Relaxed structures: Ca2SnS4

One point defect at a time was put into Ca2SnS4: Sn vacancy; H interstitial. The perfect cell has 28 atoms. Its lattice was held, and the atoms relaxed.

A neutral Sn vacancy in Ca2SnS4 (Pbam), 28-atom cell, spin-polarized, relaxed in r2SCAN:
{"group": "C2/m", "cell": {"a": 14.159, "b": 7.895, "c": 11.452, "beta": 90.0}, "sites": [["Ca", "8j", 0.0478, 0.2499, 0.3104], ["Ca", "8j", 0.2001, 0.2492, 0.818], ["S", "4i", 0.0622, 0.5, 0.793], ["S", "4i", 0.0623, 0, 0.7985], ["S", "4i", 0.1883, 0, 0.2924], ["S", "4i", 0.1895, 0.5, 0.3016], ["S", "8j", 0.1261, 0.2842, 0.0541], ["S", "8j", 0.1314, 0.2461, 0.5507], ["Sn", "2b", 0, 0.5, 0], ["Sn", "4i", 0.2486, 0, 0.4959]]}

A neutral Sn vacancy in Ca2SnS4 (Pbam), 28-atom cell, spin-polarized, relaxed in PBEsol (doubtful):
{"group": "C2/m", "cell": {"a": 14.074, "b": 7.857, "c": 11.242, "beta": 90.0}, "sites": [["Ca", "8j", 0.0467, 0.2471, 0.3077], ["Ca", "8j", 0.1994, 0.2465, 0.8181], ["S", "4i", 0.0636, 0, 0.8005], ["S", "4i", 0.0645, 0.5, 0.7897], ["S", "4i", 0.1863, 0.5, 0.2993], ["S", "4i", 0.1874, 0, 0.2885], ["S", "8j", 0.1256, 0.2847, 0.0566], ["S", "8j", 0.1315, 0.2458, 0.553], ["Sn", "2b", 0, 0.5, 0], ["Sn", "4i", 0.2486, 0, 0.4954]]}

A neutral H interstitial in Ca2SnS4 (Pbam), 28-atom cell, relaxed in r2SCAN:
29
Lattice="0 0 7.8952 7.0794 0 3.9476 0 11.4522 0" pbc="T T T"
S 0.813 9.073 1.926
S 2.61 3.38 1.957
Sn 0.135 0.058 2.15
H 4.494 10.911 2.544
S 5.16 10.928 3.735
Ca 4.209 2.251 3.939
Ca 0.612 3.676 3.931
S 5.166 5.116 3.927
S 1.822 6.313 3.937
Ca 6.381 7.751 3.926
Ca 2.754 9.166 3.94
S 1.773 0.536 3.999
Sn 0.07 0.028 5.895
S 6.171 2.362 5.911
S 2.61 3.396 5.909
Sn 3.499 5.718 5.916
S 4.392 8.052 5.899
S 0.813 9.096 5.933
S 1.678 0.551 7.867
Ca 4.18 2.111 7.87
Ca 0.633 3.617 7.88
S 5.17 5.135 7.881
S 1.825 6.302 7.876
Ca 6.358 7.835 7.878
Ca 2.833 9.316 7.877
S 5.373 10.891 7.94
S 6.196 2.34 9.84
Sn 3.495 5.71 9.84
S 4.379 8.031 9.854

A neutral H interstitial in Ca2SnS4 (Pbam), 28-atom cell, relaxed in PBEsol:
29
Lattice="0 0 7.8573 7.0372 0 3.9287 0 11.242 0" pbc="T T T"
S 2.578 3.279 1.947
Sn 3.465 5.605 1.939
S 0.811 8.878 1.92
Sn 0.118 0.053 2.129
S 5.143 10.707 3.732
Ca 4.182 2.199 3.915
Ca 0.618 3.599 3.914
S 5.134 5.009 3.911
S 1.801 6.216 3.92
Ca 6.321 7.628 3.907
Ca 2.735 9.022 3.921
S 1.76 0.557 3.967
Sn 0.089 0.041 5.873
S 6.116 2.344 5.879
S 2.581 3.294 5.882
Sn 3.474 5.616 5.888
S 4.37 7.947 5.875
S 0.818 8.898 5.905
Ca 4.159 2.078 7.838
Ca 0.632 3.559 7.843
S 5.136 5.015 7.845
S 1.806 6.216 7.84
Ca 6.308 7.689 7.845
Ca 2.805 9.145 7.842
S 1.668 0.567 7.853
S 5.334 10.674 7.916
S 6.144 2.336 9.797
S 4.354 7.922 9.806
H 4.575 10.627 10.323
